Relaxed structures: Ni5Au3

Biaxial strain was applied to Ni5Au3 in the (110) plane. Positive strain is tensile. Indices refer to the conventional cell of the ordered crystal (I4/mmm). On the cubic axes of the simpler crystal in which Au and Ni aren't told apart, (110) is of the type {100}. The atoms and the rest of the lattice relaxed, so that the only stress is the imposed one.

Ni5Au3 (I4/mmm), -1% biaxial strain in the (110) plane, spin-polarized, relaxed in PBE (VASP):
{"group": "Fmmm", "cell": {"a": 7.199, "b": 7.658, "c": 7.833}, "sites": [["Au", "4a", 0, 0, 0], ["Au", "8c", 0, 0.25, 0.25], ["Ni", "4b", 0, 0, 0.5], ["Ni", "8d", 0.25, 0, 0.25], ["Ni", "8e", 0.25, 0.25, 0]]}

Ni5Au3 (I4/mmm), -2% biaxial strain in the (110) plane, spin-polarized, relaxed in PBE (VASP):
{"group": "Fmmm", "cell": {"a": 7.127, "b": 7.581, "c": 7.929}, "sites": [["Au", "4a", 0, 0, 0], ["Au", "8c", 0, 0.25, 0.25], ["Ni", "4b", 0, 0, 0.5], ["Ni", "8d", 0.25, 0, 0.25], ["Ni", "8e", 0.25, 0.25, 0]]}

Ni5Au3 (I4/mmm), -3% biaxial strain in the (110) plane, spin-polarized, relaxed in PBE (VASP):
{"group": "Fmmm", "cell": {"a": 7.054, "b": 7.503, "c": 8.025}, "sites": [["Au", "4a", 0, 0, 0], ["Au", "8c", 0, 0.25, 0.25], ["Ni", "4b", 0, 0, 0.5], ["Ni", "8d", 0.25, 0, 0.25], ["Ni", "8e", 0.25, 0.25, 0]]}

Ni5Au3 (I4/mmm), -3% biaxial strain in the (110) plane, other dimensions held, spin-polarized, relaxed in PBE (VASP):
{"group": "Fmmm", "cell": {"a": 7.054, "b": 7.503, "c": 7.735}, "sites": [["Au", "4a", 0, 0, 0], ["Au", "8c", 0, 0.25, 0.25], ["Ni", "4b", 0, 0, 0.5], ["Ni", "8d", 0.25, 0, 0.25], ["Ni", "8e", 0.25, 0.25, 0]]}
